Relaxed structures: MnNiCl2I2

A uniaxial stress strained MnNiCl2I2 along [001]. Positive strain is tensile. Indices refer to the conventional cell of the ordered crystal (Cm). On the hexagonal axes of the simpler crystal in which Mn and Ni aren't told apart, [001] is of the type <10-10>. The atoms and the rest of the lattice relaxed, so that the only stress is the imposed one.

MnNiCl2I2 (Cm), +0.8% uniaxial strain along [001], spin-polarized, relaxed in rev-vdW-DF2 (VASP):
{"group": "Cm", "cell": {"a": 12.559, "b": 3.795, "c": 6.605, "beta": 100.22}, "sites": [["Cl", "2a", 0.3844, 0.5, 0.644], ["Cl", "2a", 0.3909, 0, 0.1142], ["I", "2a", 0.1242, 0.5, 0.8808], ["I", "2a", 0.1257, 0, 0.3726], ["Mn", "2a", 0.4754, 0, 0.4874], ["Ni", "2a", 0.4993, 0.5, 0.001]]}

MnNiCl2I2 (Cm), +1.6% uniaxial strain along [001], spin-polarized, relaxed in rev-vdW-DF2 (VASP):
{"group": "Cm", "cell": {"a": 12.53, "b": 3.787, "c": 6.657, "beta": 100.13}, "sites": [["Cl", "2a", 0.3844, 0.5, 0.6443], ["Cl", "2a", 0.3911, 0, 0.1152], ["I", "2a", 0.1241, 0.5, 0.88], ["I", "2a", 0.1256, 0, 0.3714], ["Mn", "2a", 0.4753, 0, 0.4874], ["Ni", "2a", 0.4994, 0.5, 0.0018]]}

MnNiCl2I2 (Cm), +2.4% uniaxial strain along [001], spin-polarized, relaxed in rev-vdW-DF2 (VASP):
{"group": "Cm", "cell": {"a": 12.503, "b": 3.779, "c": 6.71, "beta": 100.04}, "sites": [["Cl", "2a", 0.3844, 0.5, 0.6442], ["Cl", "2a", 0.3914, 0, 0.1162], ["I", "2a", 0.1239, 0.5, 0.8793], ["I", "2a", 0.1256, 0, 0.3702], ["Mn", "2a", 0.4753, 0, 0.4875], ["Ni", "2a", 0.4995, 0.5, 0.0026]]}

MnNiCl2I2 (Cm), +2.4% uniaxial strain along [001], other dimensions held, spin-polarized, relaxed in rev-vdW-DF2 (VASP):
{"group": "Cm", "cell": {"a": 12.599, "b": 3.804, "c": 6.71, "beta": 100.6}, "sites": [["Cl", "2a", 0.3854, 0.5, 0.6428], ["Cl", "2a", 0.3921, 0, 0.1143], ["I", "2a", 0.1231, 0.5, 0.8816], ["I", "2a", 0.1246, 0, 0.3722], ["Mn", "2a", 0.4753, 0, 0.487], ["Ni", "2a", 0.4995, 0.5, 0.002]]}
